Relaxed structures: Zr2CoCu

A uniaxial stress strained Zr2CoCu along [001]. Positive strain is tensile. Indices refer to the conventional cell of the ordered crystal (Pm). The atoms and the rest of the lattice relaxed, so that the only stress is the imposed one.

Zr2CoCu (Pm), -1.5% uniaxial strain along [001], relaxed in PBEsol (VASP):
{"group": "Pm", "cell": {"a": 3.284, "b": 4.066, "c": 5.116, "beta": 106.15}, "sites": [["Co", "1a", 0.9246, 0, 0.3383], ["Cu", "1b", 0.0731, 0.5, 0.66], ["Zr", "1a", 0.6299, 0, 0.7809], ["Zr", "1b", 0.3723, 0.5, 0.2208]]}

Zr2CoCu (Pm), -0.75% uniaxial strain along [001], relaxed in PBEsol (VASP):
{"group": "Pm", "cell": {"a": 3.289, "b": 4.055, "c": 5.155, "beta": 107.34}, "sites": [["Co", "1a", 0.9215, 0, 0.3376], ["Cu", "1b", 0.0767, 0.5, 0.66], ["Zr", "1a", 0.6355, 0, 0.7812], ["Zr", "1b", 0.3662, 0.5, 0.2211]]}

Zr2CoCu (Pm), +0.75% uniaxial strain along [001], relaxed in PBEsol (VASP):
{"group": "Pm", "cell": {"a": 3.287, "b": 4.044, "c": 5.181, "beta": 107.49}, "sites": [["Co", "1a", 0.4202, 0, 0.3366], ["Cu", "1b", 0.5775, 0.5, 0.6599], ["Zr", "1a", 0.1372, 0, 0.7822], ["Zr", "1b", 0.865, 0.5, 0.2214]]}

Zr2CoCu (Pm), +1.5% uniaxial strain along [001], relaxed in PBEsol (VASP) (doubtful):
{"group": "Pm", "cell": {"a": 3.281, "b": 4.059, "c": 5.129, "beta": 105.93}, "sites": [["Co", "1a", 0.4245, 0, 0.3378], ["Cu", "1b", 0.573, 0.5, 0.66], ["Zr", "1a", 0.1296, 0, 0.7813], ["Zr", "1b", 0.8728, 0.5, 0.221]]}

Zr2CoCu (Pm), +1.5% uniaxial strain along [001], other dimensions held, relaxed in PBEsol (VASP):
{"group": "Pm", "cell": {"a": 3.293, "b": 4.046, "c": 5.258, "beta": 107.98}, "sites": [["Co", "1a", 0.4187, 0, 0.3366], ["Cu", "1b", 0.5793, 0.5, 0.6595], ["Zr", "1a", 0.14, 0, 0.7815], ["Zr", "1b", 0.8621, 0.5, 0.2224]]}
